Relaxed structures: Ni2InSn3

In Ni2InSn3, a fraction x of the Sn atoms was replaced by Bi. Every composition used one cell of 12 atoms with 6 of these sites, and the atoms and the lattice relaxed.

Ni2InSn3 (P42/mcm), relaxed in HSE06:
{"group": "P4_2/mcm", "cell": {"a": 6.176, "c": 6.196}, "sites": [["In", "2b", 0, 0, 0.25], ["Ni", "4i", 0.2546, 0.2546, 0], ["Sn", "2d", 0.5, 0.5, 0.25], ["Sn", "4e", 0, 0.5, 0.25]]}

Ni4In2Sn5Bi (P-42m), relaxed in PBEsol:
{"group": "P-42m", "cell": {"a": 6.214, "c": 6.255}, "sites": [["Bi", "1a", 0, 0, 0], ["In", "1b", 0.5, 0.5, 0.5], ["In", "1d", 0.5, 0.5, 0], ["Ni", "4n", 0.2509, 0.2509, 0.2555], ["Sn", "1c", 0, 0, 0.5], ["Sn", "2e", 0, 0.5, 0], ["Sn", "2f", 0, 0.5, 0.5]]}

Ni4In2Sn5Bi (P-42m), relaxed in r2SCAN+rVV10:
{"group": "P-42m", "cell": {"a": 6.215, "c": 6.258}, "sites": [["Bi", "1a", 0, 0, 0], ["In", "1b", 0.5, 0.5, 0.5], ["In", "1d", 0.5, 0.5, 0], ["Ni", "4n", 0.2508, 0.2508, 0.2556], ["Sn", "1c", 0, 0, 0.5], ["Sn", "2e", 0, 0.5, 0], ["Sn", "2f", 0, 0.5, 0.5]]}

Ni4In2Sn5Bi (P-42m), relaxed in HSE06:
{"group": "P-42m", "cell": {"a": 6.228, "c": 6.29}, "sites": [["Bi", "1a", 0, 0, 0], ["In", "1b", 0.5, 0.5, 0.5], ["In", "1d", 0.5, 0.5, 0], ["Ni", "4n", 0.2506, 0.2506, 0.2557], ["Sn", "1c", 0, 0, 0.5], ["Sn", "2e", 0, 0.5, 0], ["Sn", "2f", 0, 0.5, 0.5]]}

Ni2InSnBi2 (P42/mcm), relaxed in PBEsol:
{"group": "P4_2/mcm", "cell": {"a": 6.346, "c": 6.444}, "sites": [["Bi", "4e", 0, 0.5, 0.25], ["In", "2b", 0, 0, 0.25], ["Ni", "4i", 0.2568, 0.2568, 0], ["Sn", "2d", 0.5, 0.5, 0.25]]}

Ni2InSnBi2 (P42/mcm), relaxed in r2SCAN+rVV10:
{"group": "P4_2/mcm", "cell": {"a": 6.355, "c": 6.452}, "sites": [["Bi", "4e", 0, 0.5, 0.25], ["In", "2b", 0, 0, 0.25], ["Ni", "4i", 0.2571, 0.2571, 0], ["Sn", "2d", 0.5, 0.5, 0.25]]}

Ni2InSnBi2 (P42/mcm), relaxed in HSE06:
{"group": "P4_2/mcm", "cell": {"a": 6.366, "c": 6.476}, "sites": [["Bi", "4e", 0, 0.5, 0.25], ["In", "2b", 0, 0, 0.25], ["Ni", "4i", 0.2574, 0.2574, 0], ["Sn", "2d", 0.5, 0.5, 0.25]]}

Ni4In2SnBi5 (P-42m), relaxed in PBEsol:
{"group": "P-42m", "cell": {"a": 6.404, "c": 6.464}, "sites": [["Bi", "1c", 0, 0, 0.5], ["Bi", "2e", 0, 0.5, 0], ["Bi", "2f", 0, 0.5, 0.5], ["In", "1b", 0.5, 0.5, 0.5], ["In", "1d", 0.5, 0.5, 0], ["Ni", "4n", 0.2484, 0.2484, 0.2451], ["Sn", "1a", 0, 0, 0]]}

Ni4In2SnBi5 (P-42m), relaxed in r2SCAN+rVV10:
{"group": "P-42m", "cell": {"a": 6.416, "c": 6.472}, "sites": [["Bi", "1c", 0, 0, 0.5], ["Bi", "2e", 0, 0.5, 0], ["Bi", "2f", 0, 0.5, 0.5], ["In", "1b", 0.5, 0.5, 0.5], ["In", "1d", 0.5, 0.5, 0], ["Ni", "4n", 0.2482, 0.2482, 0.2447], ["Sn", "1a", 0, 0, 0]]}

Ni4In2SnBi5 (P-42m), relaxed in HSE06:
{"group": "P-42m", "cell": {"a": 6.431, "c": 6.482}, "sites": [["Bi", "1c", 0, 0, 0.5], ["Bi", "2e", 0, 0.5, 0], ["Bi", "2f", 0, 0.5, 0.5], ["In", "1b", 0.5, 0.5, 0.5], ["In", "1d", 0.5, 0.5, 0], ["Ni", "4n", 0.2478, 0.2478, 0.245], ["Sn", "1a", 0, 0, 0]]}

Ni2InBi3 (P42/mcm), relaxed in PBEsol:
{"group": "P4_2/mcm", "cell": {"a": 6.446, "c": 6.493}, "sites": [["Bi", "2d", 0.5, 0.5, 0.25], ["Bi", "4e", 0, 0.5, 0.25], ["In", "2b", 0, 0, 0.25], ["Ni", "4i", 0.2468, 0.2468, 0]]}

Ni2InBi3 (P42/mcm), relaxed in r2SCAN+rVV10:
{"group": "P4_2/mcm", "cell": {"a": 6.46, "c": 6.506}, "sites": [["Bi", "2d", 0.5, 0.5, 0.25], ["Bi", "4e", 0, 0.5, 0.25], ["In", "2b", 0, 0, 0.25], ["Ni", "4i", 0.2468, 0.2468, 0]]}

Ni2InBi3 (P42/mcm), relaxed in HSE06:
{"group": "P4_2/mcm", "cell": {"a": 6.471, "c": 6.516}, "sites": [["Bi", "2d", 0.5, 0.5, 0.25], ["Bi", "4e", 0, 0.5, 0.25], ["In", "2b", 0, 0, 0.25], ["Ni", "4i", 0.2475, 0.2475, 0]]}
